Relaxed structures: HfZrZn2

Films of HfZrZn2 with (110) faces were cut to different thicknesses. Each has the bulk's composition, and bare surfaces. The in-plane lattice was held at the bulk's, and all atoms relaxed.

HfZrZn2 (P4mm), relaxed in PBE (VASP):
{"group": "P4mm", "cell": {"a": 3.064, "c": 7.946}, "sites": [["Hf", "1b", 0.5, 0.5, 0.1459], ["Zn", "1a", 0, 0, 0.4003], ["Zn", "1b", 0.5, 0.5, 0.5972], ["Zr", "1a", 0, 0, 0.8566]]}

The (110) surface of HfZrZn2 (P4mm), 4.3 Å film, relaxed in PBE (VASP):
8
Lattice="7.9452 0 0 0 4.3339 0 0 0 15.1702" pbc="T T F"
Zn 3.195 0 6.518
Zn 4.774 2.167 6.492
Hf 6.777 0 6.602
Zr 1.145 2.167 6.571
Zr 1.145 0 8.599
Hf 6.777 2.167 8.568
Zn 4.774 0 8.678
Zn 3.195 2.167 8.653

The (110) surface of HfZrZn2 (P4mm), 6.5 Å film, relaxed in PBE (VASP):
12
Lattice="7.9452 0 0 0 4.3339 0 0 0 17.3404" pbc="T T F"
Hf 6.765 0 6.53
Zr 1.124 2.167 6.505
Zn 3.23 0 6.577
Zn 4.762 2.167 6.583
Zr 1.14 0 8.67
Zn 4.85 0 8.67
Zn 3.099 2.167 8.67
Hf 6.822 2.167 8.67
Zn 3.23 0 10.763
Hf 6.765 0 10.811
Zr 1.124 2.167 10.836
Zn 4.762 2.167 10.757

The (110) surface of HfZrZn2 (P4mm), 8.7 Å film, relaxed in PBE (VASP):
16
Lattice="7.9452 0 0 0 4.3339 0 0 0 19.5107" pbc="T T F"
Zr 1.169 2.167 6.513
Zn 3.246 0 6.568
Hf 6.73 0 6.558
Zn 4.741 2.167 6.578
Zr 1.132 0 8.6
Hf 6.81 2.167 8.608
Zn 4.814 0 8.735
Zn 3.139 2.167 8.715
Zn 3.139 0 10.796
Zn 4.814 2.167 10.775
Hf 6.81 0 10.903
Zr 1.132 2.167 10.91
Zn 4.741 0 12.932
Zn 3.246 2.167 12.943
Zr 1.169 0 12.998
Hf 6.73 2.167 12.953
